Computed properties of Ag9Au (P4/mmm)

Ag9Au was modelled from Ag9Cu (P4/mmm) by replacing Cu by Au.

The geometry is from r2SCAN (our DFT code, 500 eV cutoff) under symmetry constraints. Values from the hybrid HSE06 (our DFT code), PBEsol (our DFT code) and the machine-learned potential PET-OMat-S follow a separate relaxation.

Computing times, on virtual CPUs of a shared Intel Xeon server
Method | k-points | One run
r2SCAN (our DFT code) | 11×11×2 | 3.3 min on 1 CPU
PBEsol (our DFT code) | 11×11×2 | 2.3 min on 1 CPU
MGGAC (VASP) | 11×11×2 | not given
r2SCAN+SOC (our DFT code) | 11×11×2 | 2.2 min on 4 CPUs
HSE06 (our DFT code) | 10×10×2 | 99 s on 8 CPUs
PET-OMat-S | n/a | under 1 s on 1 CPU
One run is the wall time to compute the 10-atom cell from scratch, at fixed geometry with those k-points, plus any analysis of its bands, orbitals and charges, which differs between methods.

HSE06 tends to make a metal's bands too wide and its moments too large, so a GGA is often nearer to measurement. The density of states is a broadened average over interpolated bands, and can be 20% or more from the value at the Fermi level itself.

The crystal is tetragonal (P4/mmm). Its primitive cell in extended XYZ format, in Å:
10
Lattice="2.878 0 0 0 2.878 0 0 0 20.8871" pbc="T T T"
Au 0 0 0
Ag 1.439 1.439 10.444
Ag 0 0 4.184
Ag 0 0 16.703
Ag 0 0 8.36
Ag 0 0 12.528
Ag 1.439 1.439 2.102
Ag 1.439 1.439 18.785
Ag 1.439 1.439 6.273
Ag 1.439 1.439 14.614

At 0 K, r2SCAN finds no imaginary vibration at the zone centre.

Property | Method and value
Formation energy (eV/atom) | r2SCAN gives −0.019, HSE06 gives −0.010, PBEsol gives −0.015, PET-OMat-S gives −0.016
Volume per atom (Å³) | r2SCAN gives 17.30, HSE06 gives 17.73, PBEsol gives 16.66, PET-OMat-S gives 17.85
Bulk modulus (GPa) | PBEsol gives 125, PET-OMat-S gives 91
Density of states at E_F (states/eV per atom) | r2SCAN gives 0.23, HSE06 gives 0.24, PBEsol gives 0.24
Highest phonon at Γ (cm⁻¹) | r2SCAN gives 160, PBEsol gives 174, PET-OMat-S gives 154

It has no band gap in r2SCAN. It has none in HSE06 either. With 14×14×3 k-points in place of 11×11×2, r2SCAN gives a density of states at E_F of 0.27 states/eV per atom.